Relaxed structures: TiPtGe

Biaxial strain was applied to TiPtGe in the (001) plane. Positive strain is tensile. The atoms and the rest of the lattice relaxed, so that the only stress is the imposed one.

TiPtGe (F-43m), -1.6% biaxial strain in the (001) plane, relaxed in r2SCAN (VASP):
{"group": "I-4m2", "cell": {"a": 4.14, "c": 6.07}, "sites": [["Ge", "2b", 0, 0, 0.5], ["Pt", "2d", 0, 0.5, 0.75], ["Ti", "2a", 0, 0, 0]]}

TiPtGe (F-43m), -1.6% biaxial strain in the (001) plane, relaxed in PBEsol (Quantum ESPRESSO):
{"group": "I-4m2", "cell": {"a": 4.115, "c": 6.037}, "sites": [["Ge", "2b", 0, 0, 0.5], ["Pt", "2d", 0, 0.5, 0.75], ["Ti", "2a", 0, 0, 0]]}

TiPtGe (F-43m), -1.6% biaxial strain in the (001) plane, relaxed in mBEEF (VASP):
{"group": "I-4m2", "cell": {"a": 4.114, "c": 6.013}, "sites": [["Ge", "2b", 0, 0, 0.5], ["Pt", "2d", 0, 0.5, 0.75], ["Ti", "2a", 0, 0, 0]]}

TiPtGe (F-43m), -1.6% biaxial strain in the (001) plane, relaxed in HSE06 (VASP):
{"group": "I-4m2", "cell": {"a": 4.127, "c": 6.048}, "sites": [["Ge", "2b", 0, 0, 0.5], ["Pt", "2d", 0, 0.5, 0.75], ["Ti", "2a", 0, 0, 0]]}

TiPtGe (F-43m), -1.6% biaxial strain in the (001) plane, relaxed in AM05 (SIESTA):
{"group": "I-4m2", "cell": {"a": 4.123, "c": 6.049}, "sites": [["Ge", "2b", 0, 0, 0.5], ["Pt", "2d", 0, 0.5, 0.75], ["Ti", "2a", 0, 0, 0]]}

TiPtGe (F-43m), -0.8% biaxial strain in the (001) plane, relaxed in r2SCAN (VASP):
{"group": "I-4m2", "cell": {"a": 4.173, "c": 6.009}, "sites": [["Ge", "2b", 0, 0, 0.5], ["Pt", "2d", 0, 0.5, 0.75], ["Ti", "2a", 0, 0, 0]]}

TiPtGe (F-43m), -0.8% biaxial strain in the (001) plane, relaxed in mBEEF (VASP):
{"group": "I-4m2", "cell": {"a": 4.148, "c": 5.964}, "sites": [["Ge", "2b", 0, 0, 0.5], ["Pt", "2d", 0, 0.5, 0.75], ["Ti", "2a", 0, 0, 0]]}

TiPtGe (F-43m), -0.8% biaxial strain in the (001) plane, relaxed in HSE06 (VASP):
{"group": "I-4m2", "cell": {"a": 4.161, "c": 5.989}, "sites": [["Ge", "2b", 0, 0, 0.5], ["Pt", "2d", 0, 0.5, 0.75], ["Ti", "2a", 0, 0, 0]]}

TiPtGe (F-43m), -0.8% biaxial strain in the (001) plane, relaxed in AM05 (SIESTA):
{"group": "I-4m2", "cell": {"a": 4.157, "c": 5.987}, "sites": [["Ge", "2b", 0, 0, 0.5], ["Pt", "2d", 0, 0.5, 0.75], ["Ti", "2a", 0, 0, 0]]}

TiPtGe (F-43m), +0.8% biaxial strain in the (001) plane, relaxed in r2SCAN (VASP):
{"group": "I-4m2", "cell": {"a": 4.241, "c": 5.893}, "sites": [["Ge", "2b", 0, 0, 0.5], ["Pt", "2d", 0, 0.5, 0.75], ["Ti", "2a", 0, 0, 0]]}

TiPtGe (F-43m), +0.8% biaxial strain in the (001) plane, relaxed in mBEEF (VASP):
{"group": "I-4m2", "cell": {"a": 4.215, "c": 5.859}, "sites": [["Ge", "2b", 0, 0, 0.5], ["Pt", "2d", 0, 0.5, 0.75], ["Ti", "2a", 0, 0, 0]]}

TiPtGe (F-43m), +0.8% biaxial strain in the (001) plane, relaxed in HSE06 (VASP):
{"group": "I-4m2", "cell": {"a": 4.228, "c": 5.876}, "sites": [["Ge", "2b", 0, 0, 0.5], ["Pt", "2d", 0, 0.5, 0.75], ["Ti", "2a", 0, 0, 0]]}

TiPtGe (F-43m), +0.8% biaxial strain in the (001) plane, relaxed in AM05 (SIESTA):
{"group": "I-4m2", "cell": {"a": 4.224, "c": 5.869}, "sites": [["Ge", "2b", 0, 0, 0.5], ["Pt", "2d", 0, 0.5, 0.75], ["Ti", "2a", 0, 0, 0]]}

TiPtGe (F-43m), +1.6% biaxial strain in the (001) plane, relaxed in r2SCAN (VASP):
{"group": "I-4m2", "cell": {"a": 4.274, "c": 5.838}, "sites": [["Ge", "2b", 0, 0, 0.5], ["Pt", "2d", 0, 0.5, 0.75], ["Ti", "2a", 0, 0, 0]]}

TiPtGe (F-43m), +1.6% biaxial strain in the (001) plane, relaxed in mBEEF (VASP):
{"group": "I-4m2", "cell": {"a": 4.248, "c": 5.803}, "sites": [["Ge", "2b", 0, 0, 0.5], ["Pt", "2d", 0, 0.5, 0.75], ["Ti", "2a", 0, 0, 0]]}

TiPtGe (F-43m), +1.6% biaxial strain in the (001) plane, relaxed in HSE06 (VASP):
{"group": "I-4m2", "cell": {"a": 4.261, "c": 5.823}, "sites": [["Ge", "2b", 0, 0, 0.5], ["Pt", "2c", 0, 0.5, 0.25], ["Ti", "2a", 0, 0, 0]]}

TiPtGe (F-43m), +1.6% biaxial strain in the (001) plane, relaxed in AM05 (SIESTA):
{"group": "I-4m2", "cell": {"a": 4.258, "c": 5.816}, "sites": [["Ge", "2b", 0, 0, 0.5], ["Pt", "2d", 0, 0.5, 0.75], ["Ti", "2a", 0, 0, 0]]}

TiPtGe (F-43m), +1.6% biaxial strain in the (001) plane, other dimensions held, relaxed in r2SCAN (VASP):
{"group": "I-4m2", "cell": {"a": 4.274, "c": 5.95}, "sites": [["Ge", "2b", 0, 0, 0.5], ["Pt", "2d", 0, 0.5, 0.75], ["Ti", "2a", 0, 0, 0]]}

TiPtGe (F-43m), +1.6% biaxial strain in the (001) plane, other dimensions held, relaxed in mBEEF (VASP):
{"group": "I-4m2", "cell": {"a": 4.248, "c": 5.913}, "sites": [["Ge", "2b", 0, 0, 0.5], ["Pt", "2d", 0, 0.5, 0.75], ["Ti", "2a", 0, 0, 0]]}

TiPtGe (F-43m), +1.6% biaxial strain in the (001) plane, other dimensions held, relaxed in HSE06 (VASP):
{"group": "I-4m2", "cell": {"a": 4.261, "c": 5.931}, "sites": [["Ge", "2b", 0, 0, 0.5], ["Pt", "2c", 0, 0.5, 0.25], ["Ti", "2a", 0, 0, 0]]}

TiPtGe (F-43m), +1.6% biaxial strain in the (001) plane, other dimensions held, relaxed in AM05 (SIESTA):
{"group": "I-4m2", "cell": {"a": 4.258, "c": 5.926}, "sites": [["Ge", "2b", 0, 0, 0.5], ["Pt", "2d", 0, 0.5, 0.75], ["Ti", "2a", 0, 0, 0]]}
